Bi3PS2 (Immm)

This crystal was derived from Y3PS2 (Immm) by replacing Y by Bi.

Method
Structure relaxed by PBEsol in our DFT code. Relaxed separately: the hybrid HSE06 (our DFT code), r2SCAN (our DFT code) and MS1 (VASP).

Computing times, on virtual CPUs of a shared AMD EPYC server
Method | k-points | One run
PBEsol (our DFT code) | 11×11×11 | 62 s on 1 CPU
r2SCAN (our DFT code) | 11×11×11 | 55 s on 1 CPU
MS1 (VASP) | 11×11×11 | not given
HSE06 (our DFT code) | 9×9×9 | 36 s on 12 CPUs
One run is the wall time to compute the 6-atom cell from scratch, at fixed geometry with those k-points, plus any analysis of its bands, orbitals and charges, which differs between methods.

A machine-learned potential finds that this structure, once disturbed, distorts and gains at least 26 meV per atom. The formation energy's elemental references include orthorhombic P and the S8 molecule. HSE06 tends to make a metal's bands too wide and its moments too large, so a GGA is often nearer to measurement. MS1 is a meta-GGA “made simple”, with one fitted parameter. The density of states is a broadened average over interpolated bands, and can be 20% or more from the value at the Fermi level itself.

Structure
The crystal is orthorhombic (Immm). Its primitive cell in extended XYZ format, in Å:
6
Lattice="-4.4983 0 0 0 5.7841 0 2.2492 -2.892 -5.6255" pbc="T T T"
P 0 2.892 0
S 0 2.892 -3.801
S -2.249 0 -1.824
Bi 0 0 0
Bi -2.249 2.892 -1.764
Bi 0 0 -3.862

Stability
At 0 K, PBEsol finds a vibration that is very soft or unstable.

Properties
Property | Method and value
Formation energy (eV/atom) | PBEsol gives −0.114, HSE06 gives 0.011, r2SCAN gives −0.057, MS1 gives 0.053
Volume per atom (Å³) | PBEsol gives 24.39, HSE06 gives 24.87, r2SCAN gives 25.38, MS1 gives 25.26
Density of states at E_F (states/eV per atom) | PBEsol gives 0.46, HSE06 gives 0.37, r2SCAN gives 0.42, MS1 gives 0.44
Highest phonon at Γ (cm⁻¹) | PBEsol gives 218, HSE06 gives 215, r2SCAN gives 213

It has no band gap in PBEsol, and the states at the Fermi level are mainly Bi p. It has none in HSE06 either. The machine-learned potential SevenNet-l3i5 has no result, as it relaxes the crystal to another structure.